Relaxed structures: CuAgBiF8

A uniaxial stress strained CuAgBiF8 along [100]. Positive strain is tensile. Indices refer to the conventional cell of the ordered crystal (Cm). The atoms and the rest of the lattice relaxed, so that the only stress is the imposed one.

CuAgBiF8 (Cm), spin-polarized, relaxed in r2SCAN (VASP):
{"group": "Cm", "cell": {"a": 9.272, "b": 7.123, "c": 4.915, "beta": 98.88}, "sites": [["Ag", "2a", 0.1257, 0.5, 0.2805], ["Bi", "2a", 0.0008, 0, 0.9711], ["Cu", "2a", 0.3768, 0, 0.7163], ["F", "2a", 0.0786, 0.5, 0.7697], ["F", "2a", 0.1733, 0, 0.7113], ["F", "2a", 0.3387, 0.5, 0.2724], ["F", "2a", 0.412, 0, 0.2718], ["F", "4b", 0.1226, 0.2223, 0.2544], ["F", "4b", 0.3745, 0.2696, 0.7491]]}

CuAgBiF8 (Cm), spin-polarized, relaxed in PBEsol (GPAW):
{"group": "Cm", "cell": {"a": 9.445, "b": 7.043, "c": 5.005, "beta": 95.19}, "sites": [["Ag", "2a", 0.1202, 0.5, 0.2685], ["Bi", "2a", 0.0018, 0, 0.9736], ["Cu", "2a", 0.3814, 0, 0.7273], ["F", "2a", 0.078, 0.5, 0.7639], ["F", "2a", 0.1813, 0, 0.7238], ["F", "2a", 0.3289, 0.5, 0.2557], ["F", "2a", 0.4136, 0, 0.2797], ["F", "4b", 0.116, 0.2181, 0.2498], ["F", "4b", 0.3814, 0.2727, 0.754]]}

CuAgBiF8 (Cm), -0.75% uniaxial strain along [100], spin-polarized, relaxed in r2SCAN (VASP):
{"group": "Cm", "cell": {"a": 9.211, "b": 7.137, "c": 4.926, "beta": 99.34}, "sites": [["Ag", "2a", 0.1258, 0.5, 0.2812], ["Bi", "2a", 0.0008, 0, 0.9713], ["Cu", "2a", 0.3767, 0, 0.7156], ["F", "2a", 0.08, 0.5, 0.7699], ["F", "2a", 0.1718, 0, 0.7089], ["F", "2a", 0.3402, 0.5, 0.275], ["F", "2a", 0.4107, 0, 0.2709], ["F", "4b", 0.123, 0.2229, 0.2543], ["F", "4b", 0.374, 0.2691, 0.7493]]}

CuAgBiF8 (Cm), -0.75% uniaxial strain along [100], spin-polarized, relaxed in PBEsol (GPAW):
{"group": "Cm", "cell": {"a": 9.37, "b": 7.059, "c": 5.017, "beta": 95.89}, "sites": [["Ag", "2a", 0.1203, 0.5, 0.2697], ["Bi", "2a", 0.0017, 0, 0.9738], ["Cu", "2a", 0.3812, 0, 0.7258], ["F", "2a", 0.0795, 0.5, 0.7642], ["F", "2a", 0.1797, 0, 0.7218], ["F", "2a", 0.3306, 0.5, 0.2578], ["F", "2a", 0.4121, 0, 0.2794], ["F", "4b", 0.1167, 0.2187, 0.2501], ["F", "4b", 0.3807, 0.2722, 0.7536]]}

CuAgBiF8 (Cm), -1.5% uniaxial strain along [100], spin-polarized, relaxed in r2SCAN (VASP):
{"group": "Cm", "cell": {"a": 9.142, "b": 7.153, "c": 4.941, "beta": 99.87}, "sites": [["Ag", "2a", 0.1259, 0.5, 0.2819], ["Bi", "2a", 0.0008, 0, 0.9715], ["Cu", "2a", 0.3766, 0, 0.7146], ["F", "2a", 0.0817, 0.5, 0.77], ["F", "2a", 0.1701, 0, 0.7065], ["F", "2a", 0.3418, 0.5, 0.2774], ["F", "2a", 0.4092, 0, 0.2702], ["F", "4b", 0.1234, 0.2237, 0.2543], ["F", "4b", 0.3736, 0.2686, 0.7496]]}

CuAgBiF8 (Cm), -1.5% uniaxial strain along [100], spin-polarized, relaxed in PBEsol (GPAW):
{"group": "Cm", "cell": {"a": 9.297, "b": 7.076, "c": 5.031, "beta": 96.54}, "sites": [["Ag", "2a", 0.1204, 0.5, 0.2707], ["Bi", "2a", 0.0017, 0, 0.9739], ["Cu", "2a", 0.3812, 0, 0.7245], ["F", "2a", 0.0812, 0.5, 0.7644], ["F", "2a", 0.1781, 0, 0.7196], ["F", "2a", 0.332, 0.5, 0.2594], ["F", "2a", 0.4106, 0, 0.2797], ["F", "4b", 0.1172, 0.2195, 0.2502], ["F", "4b", 0.3803, 0.2716, 0.7537]]}

CuAgBiF8 (Cm), -2.25% uniaxial strain along [100], spin-polarized, relaxed in r2SCAN (VASP):
{"group": "Cm", "cell": {"a": 9.074, "b": 7.167, "c": 4.957, "beta": 100.39}, "sites": [["Ag", "2a", 0.126, 0.5, 0.2827], ["Bi", "2a", 0.0008, 0, 0.9717], ["Cu", "2a", 0.3764, 0, 0.7131], ["F", "2a", 0.0832, 0.5, 0.7701], ["F", "2a", 0.1683, 0, 0.7039], ["F", "2a", 0.3434, 0.5, 0.2798], ["F", "2a", 0.4077, 0, 0.2699], ["F", "4b", 0.1239, 0.2245, 0.2545], ["F", "4b", 0.3732, 0.2682, 0.7498]]}

CuAgBiF8 (Cm), -2.25% uniaxial strain along [100], spin-polarized, relaxed in PBEsol (GPAW):
{"group": "Cm", "cell": {"a": 9.225, "b": 7.091, "c": 5.044, "beta": 97.19}, "sites": [["Ag", "2a", 0.1205, 0.5, 0.2718], ["Bi", "2a", 0.0016, 0, 0.9741], ["Cu", "2a", 0.3811, 0, 0.7231], ["F", "2a", 0.0829, 0.5, 0.7647], ["F", "2a", 0.1764, 0, 0.7175], ["F", "2a", 0.3337, 0.5, 0.2616], ["F", "2a", 0.4091, 0, 0.2796], ["F", "4b", 0.1177, 0.2202, 0.2504], ["F", "4b", 0.3796, 0.2711, 0.7534]]}

CuAgBiF8 (Cm), -2.25% uniaxial strain along [100], other dimensions held, spin-polarized, relaxed in r2SCAN (VASP):
{"group": "Cm", "cell": {"a": 9.071, "b": 7.121, "c": 4.911, "beta": 98.62}, "sites": [["Ag", "2a", 0.1261, 0.5, 0.2816], ["Bi", "2a", 0.0011, 0, 0.9711], ["Cu", "2a", 0.3766, 0, 0.7156], ["F", "2a", 0.0824, 0.5, 0.77], ["F", "2a", 0.1687, 0, 0.6947], ["F", "2a", 0.3442, 0.5, 0.2875], ["F", "2a", 0.4077, 0, 0.268], ["F", "4b", 0.1245, 0.2232, 0.2517], ["F", "4b", 0.372, 0.269, 0.7541]]}

CuAgBiF8 (Cm), -2.25% uniaxial strain along [100], other dimensions held, spin-polarized, relaxed in PBEsol (GPAW):
{"group": "Cm", "cell": {"a": 9.231, "b": 7.042, "c": 5.003, "beta": 95.03}, "sites": [["Ag", "2a", 0.12, 0.5, 0.2707], ["Bi", "2a", 0.0019, 0, 0.9739], ["Cu", "2a", 0.3818, 0, 0.726], ["F", "2a", 0.0825, 0.5, 0.7644], ["F", "2a", 0.1778, 0, 0.709], ["F", "2a", 0.3333, 0.5, 0.2704], ["F", "2a", 0.4085, 0, 0.2752], ["F", "4b", 0.1176, 0.2187, 0.2485], ["F", "4b", 0.3795, 0.2723, 0.7567]]}
